Relaxed structures: GeSi7

One point defect at a time was put into GeSi7: Si vacancy (site 3 of 7); Si vacancy (site 6 of 7). The perfect cell has 32 atoms. Its lattice was held, and the atoms relaxed.

GeSi7 (R3m), relaxed in PBEsol (GPAW):
{"group": "R3m", "cell": {"a": 3.869, "c": 37.861}, "sites": [["Ge", "3a", 0, 0, 0.125], ["Si", "3a", 0, 0, 0.0614], ["Si", "3a", 0, 0, 0.3121], ["Si", "3a", 0, 0, 0.3744], ["Si", "3a", 0, 0, 0.5628], ["Si", "3a", 0, 0, 0.625], ["Si", "3a", 0, 0, 0.8136], ["Si", "3a", 0, 0, 0.8756]]}

A neutral Si vacancy (site 3 of 7) in GeSi7 (R3m), 32-atom cell, relaxed in PBEsol (GPAW):
{"group": "R3m", "cell": {"a": 7.737, "c": 37.861}, "sites": [["Ge", "3a", 0, 0, 0.6257], ["Ge", "9b", 0.1741, 0.3483, 0.9609], ["Si", "3a", 0, 0, 0.0628], ["Si", "3a", 0, 0, 0.1251], ["Si", "3a", 0, 0, 0.3676], ["Si", "3a", 0, 0, 0.5619], ["Si", "3a", 0, 0, 0.8108], ["Si", "3a", 0, 0, 0.8748], ["Si", "9b", 0.0003, 0.5001, 0.8748], ["Si", "9b", 0.0012, 0.5006, 0.3761], ["Si", "9b", 0.0036, 0.5018, 0.124], ["Si", "9b", 0.0087, 0.5043, 0.0608], ["Si", "9b", 0.1667, 0.3335, 0.6476], ["Si", "9b", 0.1668, 0.3336, 0.1455], ["Si", "9b", 0.1677, 0.3353, 0.8962]]}

A neutral Si vacancy (site 6 of 7) in GeSi7 (R3m), 32-atom cell, relaxed in PBEsol (GPAW):
{"group": "R3m", "cell": {"a": 7.737, "c": 37.861}, "sites": [["Ge", "3a", 0, 0, 0.1253], ["Ge", "9b", 0.0046, 0.5023, 0.1238], ["Si", "3a", 0, 0, 0.0616], ["Si", "3a", 0, 0, 0.3641], ["Si", "3a", 0, 0, 0.5634], ["Si", "3a", 0, 0, 0.6257], ["Si", "3a", 0, 0, 0.8118], ["Si", "3a", 0, 0, 0.8757], ["Si", "9b", 0.0002, 0.5001, 0.8763], ["Si", "9b", 0.001, 0.5005, 0.3134], ["Si", "9b", 0.0016, 0.5008, 0.3753], ["Si", "9b", 0.0114, 0.5057, 0.0592], ["Si", "9b", 0.1668, 0.3336, 0.1472], ["Si", "9b", 0.1673, 0.3347, 0.8977], ["Si", "9b", 0.1676, 0.3351, 0.9606]]}
